Relaxed structures: Sr4Zn3F14

In Sr4Zn3F14, one F atom in 28 (site 4 of 4) was replaced by O, S or Cl. All runs used one cell of 42 atoms, in which the atoms and the lattice relaxed.

Sr4Zn3F14 (P-62m), relaxed in r2SCAN+rVV10:
{"group": "P-62m", "cell": {"a": 6.722, "c": 7.087}, "sites": [["F", "2d", "1/3", "2/3", 0.5], ["F", "3f", 0, 0.733, 0], ["F", "3g", 0, 0.7578, 0.5], ["F", "6i", 0, 0.3896, 0.2312], ["Sr", "2c", "1/3", "2/3", 0], ["Sr", "2e", 0, 0, 0.2378], ["Zn", "3g", 0, 0.454, 0.5]]}

O substituting for F (site 4 of 4) in Sr4Zn3F14 (P-62m), 1 in 28, spin-polarized, relaxed in r2SCAN:
{"group": "P-6", "cell": {"a": 6.746, "c": 14.235}, "sites": [["F", "1c", "1/3", "2/3", 0], ["F", "1d", "1/3", "2/3", 0.5], ["F", "1e", "2/3", "1/3", 0], ["F", "3j", 0, 0.7584, 0], ["F", "3k", 0.0103, 0.768, 0.5], ["F", "6l", 0.0001, 0.3901, 0.134], ["F", "6l", 0.0066, 0.3944, 0.3669], ["F", "6l", 0.2675, 0.266, 0.2504], ["O", "1f", "2/3", "1/3", 0.5], ["Sr", "2g", 0, 0, 0.1309], ["Sr", "2g", 0, 0, 0.3687], ["Sr", "2h", "1/3", "2/3", 0.2495], ["Sr", "2i", "2/3", "1/3", 0.2527], ["Zn", "3j", 0.4565, 0.0002, 0], ["Zn", "3k", 0.4721, 0.0086, 0.5]]}

O substituting for F (site 4 of 4) in Sr4Zn3F14 (P-62m), 1 in 28, spin-polarized, relaxed in PBEsol:
{"group": "P-6", "cell": {"a": 6.73, "c": 14.202}, "sites": [["F", "1c", "1/3", "2/3", 0], ["F", "1d", "1/3", "2/3", 0.5], ["F", "1f", "2/3", "1/3", 0.5], ["F", "3j", 0.0146, 0.2427, 0], ["F", "3k", 0.2407, 0, 0.5], ["F", "6l", 0.0001, 0.6107, 0.3655], ["F", "6l", 0.005, 0.6113, 0.1341], ["F", "6l", 0.2673, 0.0011, 0.2498], ["O", "1e", "2/3", "1/3", 0], ["Sr", "2g", 0, 0, 0.1314], ["Sr", "2g", 0, 0, 0.3691], ["Sr", "2h", "1/3", "2/3", 0.2503], ["Sr", "2i", "2/3", "1/3", 0.2483], ["Zn", "3j", 0.4721, 0.4635, 0], ["Zn", "3k", 0.4551, 0.455, 0.5]]}

O substituting for F (site 4 of 4) in Sr4Zn3F14 (P-62m), 1 in 28, spin-polarized, relaxed in r2SCAN+rVV10:
{"group": "P-6", "cell": {"a": 6.709, "c": 14.169}, "sites": [["F", "1d", "1/3", "2/3", 0.5], ["F", "1e", "2/3", "1/3", 0], ["F", "1f", "2/3", "1/3", 0.5], ["F", "3j", 0.2433, 0.232, 0], ["F", "3k", 0.2424, 0.2421, 0.5], ["F", "6l", 0.0003, 0.3898, 0.3653], ["F", "6l", 0.0013, 0.7337, 0.2496], ["F", "6l", 0.3941, 0.0065, 0.1336], ["O", "1c", "1/3", "2/3", 0], ["Sr", "2g", 0, 0, 0.1314], ["Sr", "2g", 0, 0, 0.3688], ["Sr", "2h", "1/3", "2/3", 0.2474], ["Sr", "2i", "2/3", "1/3", 0.2505], ["Zn", "3j", 0.0081, 0.4693, 0], ["Zn", "3k", 0.0002, 0.4528, 0.5]]}

S substituting for F (site 4 of 4) in Sr4Zn3F14 (P-62m), 1 in 28, spin-polarized, relaxed in r2SCAN:
{"group": "P-6", "cell": {"a": 6.83, "c": 14.417}, "sites": [["F", "1d", "1/3", "2/3", 0.5], ["F", "1e", "2/3", "1/3", 0], ["F", "1f", "2/3", "1/3", 0.5], ["F", "3j", 0.2489, 0.1953, 0], ["F", "3k", 0.241, 0.2409, 0.5], ["F", "6l", 0.0002, 0.3908, 0.3691], ["F", "6l", 0.0026, 0.7345, 0.2553], ["F", "6l", 0.3901, 0.0085, 0.1418], ["S", "1c", "1/3", "2/3", 0], ["Sr", "2g", 0, 0, 0.1382], ["Sr", "2g", 0, 0, 0.3718], ["Sr", "2h", "1/3", "2/3", 0.2578], ["Sr", "2i", "2/3", "1/3", 0.2541], ["Zn", "3j", 0.4163, 0.0265, 0], ["Zn", "3k", 0.4644, 0.0003, 0.5]]}

S substituting for F (site 4 of 4) in Sr4Zn3F14 (P-62m), 1 in 28, spin-polarized, relaxed in PBEsol:
{"group": "P-6", "cell": {"a": 6.807, "c": 14.379}, "sites": [["F", "1c", "1/3", "2/3", 0], ["F", "1e", "2/3", "1/3", 0], ["F", "1f", "2/3", "1/3", 0.5], ["F", "3j", 0.2398, 0.0001, 0], ["F", "3k", 0.2479, 0.0526, 0.5], ["F", "6l", 0.0002, 0.6097, 0.1315], ["F", "6l", 0.0019, 0.2675, 0.2448], ["F", "6l", 0.3887, 0.3824, 0.3574], ["S", "1d", "1/3", "2/3", 0.5], ["Sr", "2g", 0, 0, 0.1282], ["Sr", "2g", 0, 0, 0.3616], ["Sr", "2h", "1/3", "2/3", 0.2425], ["Sr", "2i", "2/3", "1/3", 0.2459], ["Zn", "3j", 0.4633, 0.4631, 0], ["Zn", "3k", 0.4145, 0.3898, 0.5]]}

S substituting for F (site 4 of 4) in Sr4Zn3F14 (P-62m), 1 in 28, spin-polarized, relaxed in r2SCAN+rVV10:
{"group": "P-6", "cell": {"a": 6.795, "c": 14.333}, "sites": [["F", "1a", 0, 0, 0], ["F", "1b", 0, 0, 0.5], ["F", "1c", "1/3", "2/3", 0], ["F", "3j", 0.4249, 0.3333, 0], ["F", "3k", 0.4181, 0.2819, 0.5], ["F", "6l", 0.0483, 0.3247, 0.3576], ["F", "6l", 0.0565, 0.3335, 0.1316], ["F", "6l", 0.4009, 0.336, 0.2448], ["S", "1d", "1/3", "2/3", 0.5], ["Sr", "2g", 0, 0, 0.2456], ["Sr", "2h", "1/3", "2/3", 0.2427], ["Sr", "2i", "2/3", "1/3", 0.1283], ["Sr", "2i", "2/3", "1/3", 0.3616], ["Zn", "3j", 0.1275, 0.3331, 0], ["Zn", "3k", 0.0556, 0.3071, 0.5]]}

Cl substituting for F (site 4 of 4) in Sr4Zn3F14 (P-62m), 1 in 28, relaxed in r2SCAN:
{"group": "P-6", "cell": {"a": 6.837, "c": 14.305}, "sites": [["Cl", "1d", "1/3", "2/3", 0.5], ["F", "1a", 0, 0, 0], ["F", "1b", 0, 0, 0.5], ["F", "1c", "1/3", "2/3", 0], ["F", "3j", 0.4258, 0.3335, 0], ["F", "3k", 0.4218, 0.2962, 0.5], ["F", "6l", 0.0397, 0.317, 0.3609], ["F", "6l", 0.0567, 0.333, 0.1318], ["F", "6l", 0.4009, 0.3382, 0.2457], ["Sr", "2g", 0, 0, 0.246], ["Sr", "2h", "1/3", "2/3", 0.2474], ["Sr", "2i", "2/3", "1/3", 0.1285], ["Sr", "2i", "2/3", "1/3", 0.3618], ["Zn", "3j", 0.1314, 0.3334, 0], ["Zn", "3k", 0.0463, 0.3037, 0.5]]}

Cl substituting for F (site 4 of 4) in Sr4Zn3F14 (P-62m), 1 in 28, relaxed in PBEsol:
{"group": "P-6", "cell": {"a": 6.816, "c": 14.268}, "sites": [["Cl", "1d", "1/3", "2/3", 0.5], ["F", "1a", 0, 0, 0], ["F", "1b", 0, 0, 0.5], ["F", "1c", "1/3", "2/3", 0], ["F", "3j", 0.4271, 0.3337, 0], ["F", "3k", 0.4235, 0.2983, 0.5], ["F", "6l", 0.0396, 0.318, 0.3603], ["F", "6l", 0.0565, 0.3328, 0.1324], ["F", "6l", 0.401, 0.3383, 0.2457], ["Sr", "2g", 0, 0, 0.2465], ["Sr", "2h", "1/3", "2/3", 0.247], ["Sr", "2i", "2/3", "1/3", 0.1284], ["Sr", "2i", "2/3", "1/3", 0.3615], ["Zn", "3j", 0.1305, 0.3333, 0], ["Zn", "3k", 0.0451, 0.3051, 0.5]]}

Cl substituting for F (site 4 of 4) in Sr4Zn3F14 (P-62m), 1 in 28, relaxed in r2SCAN+rVV10:
{"group": "P-6", "cell": {"a": 6.801, "c": 14.225}, "sites": [["Cl", "1c", "1/3", "2/3", 0], ["F", "1d", "1/3", "2/3", 0.5], ["F", "1e", "2/3", "1/3", 0], ["F", "1f", "2/3", "1/3", 0.5], ["F", "3j", 0.2444, 0.21, 0], ["F", "3k", 0.2418, 0.2416, 0.5], ["F", "6l", 0, 0.3894, 0.3675], ["F", "6l", 0.0047, 0.7337, 0.2542], ["F", "6l", 0.3894, 0.0163, 0.1397], ["Sr", "2g", 0, 0, 0.1384], ["Sr", "2g", 0, 0, 0.3713], ["Sr", "2h", "1/3", "2/3", 0.2522], ["Sr", "2i", "2/3", "1/3", 0.2541], ["Zn", "3j", 0.4079, 0.0292, 0], ["Zn", "3k", 0.0001, 0.4615, 0.5]]}
